Monoclinic Zn2HfSnN4 from first principles

This crystal was built from Zn2GeSiN4 (Pc; itself made from ZnGeN2 by substitution) by replacing Si by Sn, then replacing Ge by Hf.

Structure relaxed by PBE in a DFT program. Relaxed separately: the machine-learned potential PET-OMat-S.

Computing times, on virtual CPUs of a shared Intel Xeon (Granite Rapids) server
Method | k-points | One run
PBE | 5×4×4 | 4.9 min on 1 CPU
PET-OMat-S | n/a | under 1 s on 1 CPU
One run is the wall time to compute the 16-atom cell from scratch, at fixed geometry with those k-points, plus any analysis of its bands, orbitals and charges, which differs between methods.

Property | PBE | PET-OMat-S
Band gap (eV) | 1.21 | n/a
Formation energy (eV/atom) | −0.398 | −0.496
Volume per atom (Å³) | 13.83 | 13.83
Bulk modulus (GPa) | n/a | 134
Harmonic-mean electron mass (m_e) | 0.207 | n/a

In PBE the gap is direct; the valence edge is mainly N p.

At 0 K, PET-OMat-S finds no imaginary vibration in a supercell of 32 atoms.

data_Zn2HfSnN4
_symmetry_space_group_name_H-M 'Pc'
_symmetry_Int_Tables_number 7
_cell_length_a 5.492
_cell_length_b 6.79
_cell_length_c 5.934
_cell_angle_alpha 90
_cell_angle_beta 90.2
_cell_angle_gamma 90
loop_
_atom_site_label
_atom_site_fract_x
_atom_site_fract_y
_atom_site_fract_z
N1 0.3788 0.1194 0.4198
N2 0.8745 0.6286 0.079
N3 0.3801 0.6245 0.4195
N4 0.8747 0.1281 0.0807
Sn1 0.9999 0.6222 0.4106
Zn1 0 0.122 0.4163
Zn2 0.4968 0.628 0.0838
Hf1 0.4973 0.1267 0.0903

Hf has 4 N at 2.06 to 2.07 Å; Zn has 4 N at 2.07 to 2.10 Å; Sn has 4 N at 2.08 to 2.09 Å.